BaSr2Cd (I4/mmm)

This crystal was built from Sr3Zn (P4/mmm) by replacing 33.3% of the Sr by Ba in an ordered pattern, then replacing Zn by Cd.

Method
The geometry is from r2SCAN (500 eV cutoff) under symmetry constraints. Values from the hybrid HSE06, PBEsol and the machine-learned potential PET-OMat-S follow a separate relaxation.

Computing times, on virtual CPUs of a shared AMD EPYC server
Method | k-points | One run
r2SCAN | 7×7×7 | 1.7 min on 1 CPU
PBEsol | 7×7×7 | 63 s on 1 CPU
r2SCAN+SOC | 7×7×7 | 3.6 min on 2 CPUs
HSE06 | 6×6×6 | 52 s on 12 CPUs
HISS | 6×6×6 | 52 s on 12 CPUs
PET-OMat-S | n/a | 6.1 s on 1 CPU
One run is the wall time to compute the 8-atom cell from scratch, at fixed geometry with those k-points, plus any analysis of its bands, orbitals and charges, which differs between methods.

HSE06 tends to make a metal's bands too wide and its moments too large, so a GGA is often nearer to measurement. The density of states is a broadened average over interpolated bands, and can be 20% or more from the value at the Fermi level itself.

Properties
Property | r2SCAN | HSE06 | PBEsol | PET-OMat-S
Formation energy (eV/atom) | −0.184 | −0.166 | −0.165 | −0.167
Volume per atom (Å³) | 46.89 | 47.75 | 43.63 | 47.20
Bulk modulus (GPa) | n/a | 14 | 16 | 13
Density of states at E_F (states/eV per atom) | 0.97 | 0.85 | 0.95 | n/a
Shear modulus (GPa) | n/a | 10 | 11 | 9
Debye temperature from elasticity (K) | n/a | 148 | 152 | 139
Highest phonon at Γ (cm⁻¹) | 102 | 99 | 104 | 94

It has no band gap in r2SCAN. It has none in HSE06 or HISS either.

Stability
At 0 K, r2SCAN finds no imaginary vibration at the zone centre.

Structure
data_BaSr2Cd
_symmetry_space_group_name_H-M 'I4/mmm'
_symmetry_Int_Tables_number 139
_cell_length_a 5.937
_cell_length_b 5.937
_cell_length_c 21.286
_cell_angle_alpha 90
_cell_angle_beta 90
_cell_angle_gamma 90
loop_
_atom_site_label
_atom_site_fract_x
_atom_site_fract_y
_atom_site_fract_z
Cd1 0 0.5 0.25
Sr1 0 0.5 0
Ba1 0 0 0.1548
Sr2 0 0 0.341